TaNbAu3 (Cmcm)

TaNbAu3 was derived from Nb2Au3 (I4/mmm) by replacing 50% of the Nb by Ta in an ordered pattern.

Method
Structure relaxed by r2SCAN in our DFT code. Relaxed separately: the hybrid HSE06 (our DFT code), PBEsol (our DFT code) and the machine-learned potential PET-OMAD-S.

Computing times, on virtual CPUs of a shared AMD EPYC server
Method | k-points | One run
r2SCAN (our DFT code) | 8×8×8 | 2.6 min on 1 CPU
r2SCAN (VASP) | 8×8×8 | not given
PBEsol (our DFT code) | 8×8×8 | 1.9 min on 1 CPU
TASK (VASP) | 8×8×8 | not given
r2SCAN+SOC (our DFT code) | 8×8×8 | 2.9 min on 12 CPUs
HISS (our DFT code) | 8×8×8 | 85 s on 16 CPUs
HSE06 (our DFT code) | 8×8×8 | 85 s on 16 CPUs
PET-OMAD-S | n/a | under 1 s on 1 CPU
One run is the wall time to compute the 10-atom cell from scratch, at fixed geometry with those k-points, plus any analysis of its bands, orbitals and charges, which differs between methods.

HSE06 tends to make a metal's bands too wide and its moments too large, so a GGA is often nearer to measurement. The density of states is a broadened average over interpolated bands, and can be 20% or more from the value at the Fermi level itself.

Structure
The crystal is orthorhombic (Cmcm). Its primitive cell in POSCAR format:
TaNbAu3
1.0
2.9073 2.9073 0
2.9053 -2.9053 0
-1.4537 -1.4537 -10.3062
Ta Nb Au
2 2 6
Direct
0.6001 0 0.2001
0.8999 0.5 0.7999
0.1002 0.5 0.2003
0.3998 0 0.7997
0 0 0.0001
0.5 0.5 0.9999
0.803 0 0.606
0.3029 0.5 0.6058
0.697 0.5 0.394
0.1971 0 0.3942

Stability
At 0 K, r2SCAN finds no imaginary vibration at the zone centre.

Properties
Formation energy (eV/atom): r2SCAN gives −0.107, HSE06 gives −0.077, PBEsol gives −0.134, PET-OMAD-S gives −0.148
Volume per atom (Å³): r2SCAN gives 17.41, HSE06 gives 17.35, PBEsol gives 17.01, PET-OMAD-S gives 16.95
Bulk modulus (GPa): PBEsol gives 197, PET-OMAD-S gives 180
Density of states within 0.4 eV of E_F (states/eV per atom): r2SCAN gives 0.64, HSE06 gives 0.53, PBEsol gives 0.69
Shear modulus (GPa): PBEsol gives 61, PET-OMAD-S gives 56
Debye temperature from elasticity (K): PBEsol gives 247, PET-OMAD-S gives 238

It has no band gap in r2SCAN. It has none in HISS or HSE06 either.